MoMn4Fe18B6 (F-43m)

The starting structure is that of WFe22B6 (F-43m), with the Fe on one of its sites replaced by Mn, and W replaced by Mo.

Method
VASP relaxed the atoms and the lattice in PBE, with PBE PAW potentials (B, Mn_pv, Fe_pv, Mo_pv), a 520 eV cutoff, Gaussian smearing of 0.1 eV and 5×5×5 k-points along the computed cell's own vectors. The spins are collinear and spin–orbit coupling is left out, so no moment has an orbital part. An atom's moment is the part within a sphere round it, so the atoms' moments needn't add up to the cell's. In a test, such moments on V to Ni lay typically 0.2 to 0.4 μB from measured ordered moments.

Computing times, on virtual CPUs of a shared Intel Xeon server
Method | k-points | Work | Runs | Total CPU time
PBE (VASP) | 5×5×5 | 1 cell of 29 atoms, relaxed | 3 | 3 h
A total includes any relaxation, mostly from another method's geometry, and further runs for band edges, spin states, other properties or references, whose cells and meshes can differ.

The PBE formation energy is against the pure elements, each relaxed by the same method, and has no fitted corrections. In a test on known compounds, such values lay typically 0.05 eV per atom from measured enthalpies, and over 0.18 in one case of ten. It doesn't show whether the crystal is stable against other compounds.

Results
Property | Method and value
Net spin moment of the 29-atom cell | PBE gives 33.97 μB
Formation energy | PBE gives −0.183 eV/atom
Volume | PBE gives 10.07 Å³ per atom

In PBE the state given has antiparallel spins that don't cancel, and no gap or one of under 0.1 eV. Its spins started with sizes of 4 μB on Mn and 3 μB on Fe. The crystal was relaxed from a start with parallel spins. No other order was tried, so the true one is left open. The relaxation kept the symmetry of the atoms and their starting spins. Any distortions of under 0.02 Å were then averaged out.

Structure
The crystal is cubic (F-43m). Its 29-atom cell in POSCAR format:
MoMn4Fe18B6
1.0
0 5.2652 5.2652
5.2652 0 5.2652
5.2652 5.2652 0
B Mn Fe Mo
6 4 18 1
Direct
0.2751 0.2751 0.7249
0.7249 0.2751 0.7249
0.7249 0.2751 0.2751
0.7249 0.7249 0.2751
0.2751 0.7249 0.2751
0.2751 0.7249 0.7249
0.6232 0.1305 0.6232
0.6232 0.6232 0.1305
0.6232 0.6232 0.6232
0.1305 0.6232 0.6232
0 0 0
0.6563 0.341 0.0013
0.0013 0.341 0.0013
0.0013 0.341 0.6563
0.0013 0.0013 0.341
0.6563 0.0013 0.341
0.0013 0.6563 0.341
0.0013 0.0013 0.6563
0.0013 0.6563 0.0013
0.6563 0.0013 0.0013
0.341 0.6563 0.0013
0.341 0.0013 0.6563
0.341 0.0013 0.0013
0.3844 0.8467 0.3844
0.3844 0.3844 0.8467
0.3844 0.3844 0.3844
0.8467 0.3844 0.3844
0.75 0.75 0.75
0.25 0.25 0.25

Spin moments in μB, in the same order of atoms:
PBE: −0.12 −0.12 −0.12 −0.12 −0.12 −0.12 1.39 1.39 1.39 1.39 2.39 1.91 1.91 1.91 1.91 1.91 1.91 1.91 1.91 1.91 1.91 1.91 1.91 1.05 1.05 1.05 1.05 0.69 −0.67